Relaxed structures: Pt2SSe3

In Pt2SSe3, one Se atom in 12 (site 1 of 3) was replaced by Br, Sb or Te. All runs used one cell of 24 atoms, in which the atoms and the lattice relaxed.

Pt2SSe3 (P3m1), relaxed in PBE+D3(BJ):
{"group": "P3m1", "cell": {"a": 3.725, "c": 9.544}, "sites": [["Pt", "1b", "1/3", "2/3", 0.0088], ["Pt", "1b", "1/3", "2/3", 0.4956], ["S", "1a", 0, 0, 0.1305], ["Se", "1a", 0, 0, 0.6321], ["Se", "1c", "2/3", "1/3", 0.3589], ["Se", "1c", "2/3", "1/3", 0.8741]]}

Br substituting for Se (site 1 of 3) in Pt2SSe3 (P3m1), 1 in 12, relaxed in PBE+D3(BJ):
{"group": "P3m1", "cell": {"a": 7.444, "c": 9.729}, "sites": [["Br", "1a", 0, 0, 0.3586], ["Pt", "1c", "2/3", "1/3", 0.5081], ["Pt", "1c", "2/3", "1/3", 0.9838], ["Pt", "3d", 0.1667, 0.3335, 0.9886], ["Pt", "3d", 0.1697, 0.3395, 0.5117], ["S", "1a", 0, 0, 0.8689], ["S", "3d", 0.0034, 0.5017, 0.8672], ["Se", "1b", "1/3", "2/3", 0.1217], ["Se", "1b", "1/3", "2/3", 0.6448], ["Se", "3d", 0.0014, 0.5007, 0.3741], ["Se", "3d", 0.3338, 0.1669, 0.6437], ["Se", "3d", 0.3374, 0.1687, 0.1194]]}

Sb substituting for Se (site 1 of 3) in Pt2SSe3 (P3m1), 1 in 12, relaxed in PBE+D3(BJ):
{"group": "P3m1", "cell": {"a": 7.479, "c": 9.56}, "sites": [["Pt", "1c", "2/3", "1/3", 0.5039], ["Pt", "1c", "2/3", "1/3", 0.9901], ["Pt", "3d", 0.1668, 0.3335, 0.9911], ["Pt", "3d", 0.1694, 0.3388, 0.5059], ["S", "1a", 0, 0, 0.8698], ["S", "3d", 0.0019, 0.5009, 0.87], ["Sb", "1a", 0, 0, 0.3523], ["Se", "1b", "1/3", "2/3", 0.1248], ["Se", "1b", "1/3", "2/3", 0.6597], ["Se", "3d", 0.0023, 0.5012, 0.3708], ["Se", "3d", 0.3311, 0.1655, 0.6374], ["Se", "3d", 0.3318, 0.1659, 0.1247]]}

Te substituting for Se (site 1 of 3) in Pt2SSe3 (P3m1), 1 in 12, relaxed in PBE+D3(BJ):
{"group": "P3m1", "cell": {"a": 7.485, "c": 9.605}, "sites": [["Pt", "1c", "2/3", "1/3", 0.5065], ["Pt", "1c", "2/3", "1/3", 0.9872], ["Pt", "3d", 0.1669, 0.3337, 0.9898], ["Pt", "3d", 0.1688, 0.3376, 0.5081], ["S", "1a", 0, 0, 0.8692], ["S", "3d", 0.0016, 0.5008, 0.869], ["Se", "1b", "1/3", "2/3", 0.1237], ["Se", "1b", "1/3", "2/3", 0.6508], ["Se", "3d", 0.0011, 0.5005, 0.3727], ["Se", "3d", 0.3329, 0.1665, 0.6413], ["Se", "3d", 0.3353, 0.1677, 0.1214], ["Te", "1a", 0, 0, 0.3558]]}
